TiCo3Al2 (Cmmm)

The starting structure is a calculated one from the Alexandria database (agm005706383).

Method
Structure relaxed by r2SCAN in our DFT code. Also run on that structure: BEEF-vdW (VASP). Relaxed separately: PBEsol (our DFT code) and the machine-learned potential PET-OMat-S.

Computing times, on virtual CPUs of a shared AMD EPYC server
Method | k-points | One run
r2SCAN (our DFT code) | 8×8×6 | 91 s on 2 CPUs
r2SCAN (VASP) | 8×8×6 | not given
PBEsol (our DFT code) | 8×8×6 | 74 s on 2 CPUs
BEEF-vdW (VASP) | 8×8×6 | not given
r2SCAN (our DFT code, second run) | 8×8×6 | 68 s on 2 CPUs
PET-OMat-S | n/a | under 1 s on 1 CPU
PBEsol+DMFT (w2dynamics) | 10×6×10 | not given
One run is the wall time to compute the 12-atom cell from scratch, at fixed geometry with those k-points, plus any analysis of its bands, orbitals and charges, which differs between methods. DMFT's k-points and times are for primitive cells, which can have fewer atoms, and one run covers its bands and all the iterations of its loop.

r2SCAN tends to overstate a metal's moments. BEEF-vdW is a GGA with nonlocal correlation for dispersion forces, fitted with surface chemistry in mind. The density of states is a broadened average over interpolated bands, and can be 20% or more from the value at the Fermi level itself. The spins were started parallel, and another order may lie lower.

Structure
The crystal is orthorhombic, Cmmm (No. 65), with a = 4.082 Å, b = 12.245 Å, c = 5.740 Å. Its sites are Al 2b (0, 1/2, 0), 2c (0, 1/2, 1/2), 4j (0, 0.1677, 1/2); Ti 4i (0, 0.1623, 0); Co 4k (0, 0, 0.255), 8n (0, 0.3326, 0.249).

Properties
Formation energy (eV/atom): r2SCAN gives −0.549, PBEsol gives −0.602, PET-OMat-S gives −0.588
Spin moment per atom (μB): r2SCAN gives 0.21, PBEsol gives 0.15, BEEF-vdW gives 0.19
Volume per atom (Å³): r2SCAN gives 11.95, PBEsol gives 11.75, PET-OMat-S gives 12.12
Bulk modulus (GPa): PBEsol gives 187, PET-OMat-S gives 174
Density of states within 0.4 eV of E_F (states/eV per atom): r2SCAN gives 0.38, PBEsol gives 0.59, BEEF-vdW gives 0.52
Shear modulus (GPa): PBEsol gives 87, PET-OMat-S gives 73

It has no band gap in r2SCAN. The hybrid HSE06 in our DFT code has no result, as its electronic state failed the program's own checks. The hybrid HSE03 in our DFT code has no result, as its electronic state failed the program's own checks. Dynamical mean-field theory (PBEsol+DMFT in w2dynamics; U = 7.3 eV and J = 0.88 eV on Co d; U = 3.7 eV and J = 0.57 eV on Ti d) describes the paramagnet at 600 K. Such results depend on U and J. The paramagnet is a Fermi liquid. It has a mass enhancement of 1.5 and no large unscreened d moment.

Stability
At 0 K, PBEsol finds no imaginary vibration at the zone centre.